Relaxed structures: Ba2SrMg

Films of Ba2SrMg with (110) faces were cut to different thicknesses. Each has the bulk's composition, and bare surfaces. Indices refer to the conventional cell of the ordered crystal (P4/mmm). The in-plane lattice was held at the bulk's, and all atoms relaxed.

Ba2SrMg (P4/mmm), relaxed in PBEsol:
{"group": "P4/mmm", "cell": {"a": 4.323, "c": 10.237}, "sites": [["Ba", "2g", 0, 0, 0.2996], ["Mg", "1d", 0.5, 0.5, 0.5], ["Sr", "1c", 0.5, 0.5, 0]]}

Ba2SrMg (P4/mmm), relaxed in r2SCAN+SOC:
{"group": "P4/mmm", "cell": {"a": 4.409, "c": 10.762}, "sites": [["Ba", "2g", 0, 0, 0.304], ["Mg", "1d", 0.5, 0.5, 0.5], ["Sr", "1c", 0.5, 0.5, 0]]}

The (110) surface of Ba2SrMg (P4/mmm), 9.2 Å film, relaxed in r2SCAN:
12
Lattice="10.762 0 0 0 6.2367 0 0 0 19.1154" pbc="T T F"
Ba 3.243 3.118 6.458
Ba 7.519 3.118 6.458
Sr 0 0 6.627
Mg 5.381 0 6.607
Ba 3.277 0 9.558
Ba 7.485 0 9.558
Sr 0 3.118 9.558
Mg 5.381 3.118 9.558
Sr 0 0 12.489
Mg 5.381 0 12.508
Ba 3.243 3.118 12.658
Ba 7.519 3.118 12.658

The (110) surface of Ba2SrMg (P4/mmm), 9.2 Å film, relaxed in PBEsol:
12
Lattice="10.2377 0 0 0 6.1137 0 0 0 19.1154" pbc="T T F"
Ba 3.045 3.057 6.499
Ba 7.192 3.057 6.499
Sr 0 0 6.661
Mg 5.119 0 6.662
Ba 3.075 0 9.558
Ba 7.163 0 9.558
Sr 0 3.057 9.558
Mg 5.119 3.057 9.558
Sr 0 0 12.454
Mg 5.119 0 12.453
Ba 3.045 3.057 12.616
Ba 7.192 3.057 12.616

The (110) surface of Ba2SrMg (P4/mmm), 9.2 Å film, relaxed in r2SCAN+SOC:
12
Lattice="10.7646 0 0 0 6.2336 0 0 0 19.1154" pbc="T T F"
Ba 3.244 3.117 6.456
Ba 7.52 3.117 6.456
Sr 0 0 6.629
Mg 5.382 0 6.605
Ba 3.28 0 9.558
Ba 7.485 0 9.558
Sr 0 3.117 9.558
Mg 5.382 3.117 9.558
Sr 0 0 12.486
Mg 5.382 0 12.511
Ba 3.244 3.117 12.659
Ba 7.52 3.117 12.659

The (110) surface of Ba2SrMg (P4/mmm), 12.2 Å film, relaxed in r2SCAN:
16
Lattice="10.762 0 0 0 6.2367 0 0 0 22.173" pbc="T T F"
Ba 3.206 3.118 6.365
Ba 7.556 3.118 6.365
Sr 0 0 6.634
Mg 5.381 0 6.646
Mg 5.381 3.118 9.278
Sr 0 3.118 9.546
Ba 3.288 0 9.578
Ba 7.474 0 9.578
Sr 0 0 12.627
Ba 3.288 3.118 12.595
Ba 7.474 3.118 12.595
Mg 5.381 0 12.895
Sr 0 3.118 15.539
Mg 5.381 3.118 15.527
Ba 3.206 0 15.808
Ba 7.556 0 15.808

The (110) surface of Ba2SrMg (P4/mmm), 12.2 Å film, relaxed in PBEsol:
16
Lattice="10.2377 0 0 0 6.1137 0 0 0 22.173" pbc="T T F"
Ba 3.014 3.057 6.443
Ba 7.224 3.057 6.443
Sr 0 0 6.676
Mg 5.119 0 6.741
Mg 5.119 3.057 9.328
Sr 0 3.057 9.55
Ba 3.075 0 9.608
Ba 7.163 0 9.608
Sr 0 0 12.623
Ba 3.075 3.057 12.565
Ba 7.163 3.057 12.565
Mg 5.119 0 12.845
Mg 5.119 3.057 15.432
Sr 0 3.057 15.497
Ba 3.014 0 15.73
Ba 7.224 0 15.73

The (110) surface of Ba2SrMg (P4/mmm), 12.2 Å film, relaxed in r2SCAN+SOC:
16
Lattice="10.7646 0 0 0 6.2336 0 0 0 22.173" pbc="T T F"
Ba 3.208 3.117 6.367
Ba 7.557 3.117 6.367
Sr 0 0 6.635
Mg 5.382 0 6.646
Mg 5.382 3.117 9.286
Sr 0 3.117 9.547
Ba 3.286 0 9.579
Ba 7.478 0 9.579
Sr 0 0 12.626
Ba 3.286 3.117 12.595
Ba 7.478 3.117 12.595
Mg 5.382 0 12.887
Sr 0 3.117 15.538
Mg 5.382 3.117 15.527
Ba 3.208 0 15.806
Ba 7.557 0 15.806

The (110) surface of Ba2SrMg (P4/mmm), 15.3 Å film, relaxed in r2SCAN:
20
Lattice="10.762 0 0 0 6.2367 0 0 0 25.2307" pbc="T T F"
Ba 3.22 3.118 6.365
Ba 7.542 3.118 6.365
Sr 0 0 6.592
Mg 5.381 0 6.597
Mg 5.381 3.118 9.367
Ba 3.265 0 9.524
Ba 7.497 0 9.524
Sr 0 3.118 9.534
Sr 0 0 12.615
Mg 5.381 0 12.615
Ba 3.306 3.118 12.615
Ba 7.456 3.118 12.615
Ba 3.265 0 15.707
Ba 7.497 0 15.707
Sr 0 3.118 15.697
Mg 5.381 3.118 15.864
Sr 0 0 18.639
Mg 5.381 0 18.634
Ba 3.22 3.118 18.866
Ba 7.542 3.118 18.866

The (110) surface of Ba2SrMg (P4/mmm), 15.3 Å film, relaxed in PBEsol:
20
Lattice="10.2377 0 0 0 6.1137 0 0 0 25.2307" pbc="T T F"
Ba 3.026 3.057 6.47
Ba 7.211 3.057 6.47
Sr 0 0 6.676
Mg 5.119 0 6.712
Mg 5.119 3.057 9.436
Ba 3.066 0 9.582
Ba 7.172 0 9.582
Sr 0 3.057 9.573
Sr 0 0 12.615
Mg 5.119 0 12.615
Ba 3.1 3.057 12.615
Ba 7.138 3.057 12.615
Ba 3.066 0 15.648
Ba 7.172 0 15.648
Sr 0 3.057 15.657
Mg 5.119 3.057 15.795
Mg 5.119 0 18.519
Sr 0 0 18.555
Ba 3.026 3.057 18.761
Ba 7.211 3.057 18.761

The (110) surface of Ba2SrMg (P4/mmm), 15.3 Å film, relaxed in r2SCAN+SOC:
20
Lattice="10.7646 0 0 0 6.2336 0 0 0 25.2307" pbc="T T F"
Ba 3.222 3.117 6.365
Ba 7.542 3.117 6.365
Sr 0 0 6.594
Mg 5.382 0 6.596
Mg 5.382 3.117 9.369
Ba 3.266 0 9.524
Ba 7.499 0 9.524
Sr 0 3.117 9.534
Sr 0 0 12.615
Mg 5.382 0 12.615
Ba 3.304 3.117 12.615
Ba 7.461 3.117 12.615
Ba 3.266 0 15.706
Ba 7.499 0 15.706
Sr 0 3.117 15.697
Mg 5.382 3.117 15.861
Sr 0 0 18.637
Mg 5.382 0 18.635
Ba 3.222 3.117 18.865
Ba 7.542 3.117 18.865

The (110) surface of Ba2SrMg (P4/mmm), 18.3 Å film, relaxed in r2SCAN:
24
Lattice="10.762 0 0 0 6.2367 0 0 0 28.2884" pbc="T T F"
Ba 3.211 3.118 6.318
Ba 7.551 3.118 6.318
Sr 0 0 6.562
Mg 5.381 0 6.575
Mg 5.381 3.118 9.273
Ba 3.269 0 9.5
Ba 7.493 0 9.5
Sr 0 3.118 9.5
Sr 0 0 12.606
Ba 3.292 3.118 12.557
Ba 7.47 3.118 12.557
Mg 5.381 0 12.685
Mg 5.381 3.118 15.604
Ba 3.292 0 15.732
Ba 7.47 0 15.732
Sr 0 3.118 15.682
Sr 0 0 18.788
Ba 3.269 3.118 18.788
Ba 7.493 3.118 18.788
Mg 5.381 0 19.016
Sr 0 3.118 21.726
Mg 5.381 3.118 21.714
Ba 3.211 0 21.971
Ba 7.551 0 21.971

The (110) surface of Ba2SrMg (P4/mmm), 18.3 Å film, relaxed in PBEsol:
24
Lattice="10.2377 0 0 0 6.1137 0 0 0 28.2884" pbc="T T F"
Ba 3.016 3.057 6.453
Ba 7.222 3.057 6.453
Sr 0 0 6.661
Mg 5.119 0 6.72
Mg 5.119 3.057 9.382
Ba 3.059 0 9.586
Ba 7.178 0 9.586
Sr 0 3.057 9.564
Sr 0 0 12.635
Ba 3.086 3.057 12.586
Ba 7.152 3.057 12.586
Mg 5.119 0 12.703
Mg 5.119 3.057 15.586
Ba 3.086 0 15.703
Ba 7.152 0 15.703
Sr 0 3.057 15.653
Sr 0 0 18.725
Ba 3.059 3.057 18.702
Ba 7.178 3.057 18.702
Mg 5.119 0 18.906
Sr 0 3.057 21.627
Mg 5.119 3.057 21.569
Ba 3.016 0 21.835
Ba 7.222 0 21.835

The (110) surface of Ba2SrMg (P4/mmm), 18.3 Å film, relaxed in r2SCAN+SOC:
24
Lattice="10.7646 0 0 0 6.2336 0 0 0 28.2884" pbc="T T F"
Ba 3.214 3.117 6.319
Ba 7.551 3.117 6.319
Sr 0 0 6.564
Mg 5.382 0 6.576
Mg 5.382 3.117 9.279
Ba 3.27 0 9.502
Ba 7.494 0 9.502
Sr 0 3.117 9.5
Sr 0 0 12.605
Ba 3.291 3.117 12.557
Ba 7.474 3.117 12.557
Mg 5.382 0 12.683
Mg 5.382 3.117 15.605
Ba 3.291 0 15.732
Ba 7.474 0 15.732
Sr 0 3.117 15.683
Sr 0 0 18.788
Ba 3.27 3.117 18.787
Ba 7.494 3.117 18.787
Mg 5.382 0 19.01
Sr 0 3.117 21.724
Mg 5.382 3.117 21.712
Ba 3.214 0 21.969
Ba 7.551 0 21.969
